Relaxed structures: MnCo2Al

In MnCo2Al, one Al atom in 8 was replaced by Si or Cd. All runs used one cell of 32 atoms, in which the atoms and the lattice relaxed.

MnCo2Al (P4/mmm), spin-polarized, relaxed in PBEsol:
{"group": "P4/mmm", "cell": {"a": 3.958, "c": 2.842}, "sites": [["Al", "1c", 0.5, 0.5, 0], ["Co", "2e", 0, 0.5, 0.5], ["Mn", "1a", 0, 0, 0]]}

Si substituting for Al in MnCo2Al (P4/mmm), 1 in 8, spin-polarized, relaxed in PBEsol:
{"group": "I4/mmm", "cell": {"a": 7.895, "c": 11.381}, "sites": [["Al", "2b", 0, 0, 0.5], ["Al", "4c", 0, 0.5, 0], ["Al", "4d", 0, 0.5, 0.25], ["Al", "4e", 0, 0, 0.2513], ["Co", "16n", 0, 0.2454, 0.1225], ["Co", "16n", 0, 0.2505, 0.3751], ["Mn", "8f", 0.25, 0.25, 0.25], ["Mn", "8h", 0.2492, 0.2492, 0.5], ["Si", "2a", 0, 0, 0]]}

Si substituting for Al in MnCo2Al (P4/mmm), 1 in 8, spin-polarized, relaxed in r2SCAN:
{"group": "I4/mmm", "cell": {"a": 7.963, "c": 11.395}, "sites": [["Al", "2b", 0, 0, 0.5], ["Al", "4c", 0, 0.5, 0], ["Al", "4d", 0, 0.5, 0.25], ["Al", "4e", 0, 0, 0.2512], ["Co", "16n", 0, 0.2454, 0.1226], ["Co", "16n", 0, 0.2505, 0.3751], ["Mn", "8f", 0.25, 0.25, 0.25], ["Mn", "8h", 0.2493, 0.2493, 0.5], ["Si", "2a", 0, 0, 0]]}

Cd substituting for Al in MnCo2Al (P4/mmm), 1 in 8, spin-polarized, relaxed in PBEsol:
{"group": "I4/mmm", "cell": {"a": 7.961, "c": 11.419}, "sites": [["Al", "2a", 0, 0, 0], ["Al", "4c", 0, 0.5, 0], ["Al", "4d", 0, 0.5, 0.25], ["Al", "4e", 0, 0, 0.2492], ["Cd", "2b", 0, 0, 0.5], ["Co", "16n", 0, 0.2495, 0.1252], ["Co", "16n", 0, 0.2567, 0.3705], ["Mn", "8f", 0.25, 0.25, 0.25], ["Mn", "8h", 0.2492, 0.2492, 0]]}

Cd substituting for Al in MnCo2Al (P4/mmm), 1 in 8, spin-polarized, relaxed in r2SCAN:
{"group": "I4/mmm", "cell": {"a": 8.046, "c": 11.538}, "sites": [["Al", "2a", 0, 0, 0], ["Al", "4c", 0, 0.5, 0], ["Al", "4d", 0, 0.5, 0.25], ["Al", "4e", 0, 0, 0.2462], ["Cd", "2b", 0, 0, 0.5], ["Co", "16n", 0, 0.2506, 0.1251], ["Co", "16n", 0, 0.2532, 0.3724], ["Mn", "8f", 0.25, 0.25, 0.25], ["Mn", "8h", 0.2465, 0.2465, 0]]}
